Crystal record: Hf4Se5Te3 (Cm)

The starting structure is that of HfSe2 (P-3m1), with 3/8 of the Se replaced by Te in one ordered arrangement.

Method
We optimised the atoms and lattice with plane-wave PBE+D3(BJ) in GPAW, keeping the symmetry.

Computing times, on virtual CPUs of a shared server
Method | k-points | One run
PBE+D3(BJ) (GPAW) | 8×5×8 | 8.7 min on 8 CPUs
SCAN (VASP) | 8×5×8 | not given
One run is the wall time to compute the 12-atom cell from scratch, at fixed geometry with those k-points, plus any analysis of its bands, orbitals and charges, which differs between methods.

The density of states is a broadened average over interpolated bands, and can be 20% or more from the value at the Fermi level itself.

Structure
{"space_group": "Cm (No. 8)", "abc_angstrom": [26.108, 3.758, 6.528], "angles": [90, 104.4, 90], "sites": [["Se", "2a", 0.9384, 0, 0.2713], ["Se", "2a", 0.4387, 0, 0.7731], ["Se", "2a", 0.5631, 0, 0.2312], ["Se", "2a", 0.1854, 0, 0.5184], ["Se", "2a", 0.0625, 0, 0.7284], ["Te", "2a", 0.3201, 0, 0.9872], ["Te", "2a", 0.8216, 0, 0.4874], ["Te", "2a", 0.6752, 0, 0.0077], ["Hf", "2a", 0.0009, 0, 0.0018], ["Hf", "2a", 0.5004, 0, 0.5005], ["Hf", "2a", 0.2474, 0, 0.2518], ["Hf", "2a", 0.7464, 0, 0.741]]}

Properties
Formation energy (eV/atom): PBE+D3(BJ) gives −1.133
Density of states within 0.4 eV of E_F (states/eV per atom): PBE+D3(BJ) gives 0.20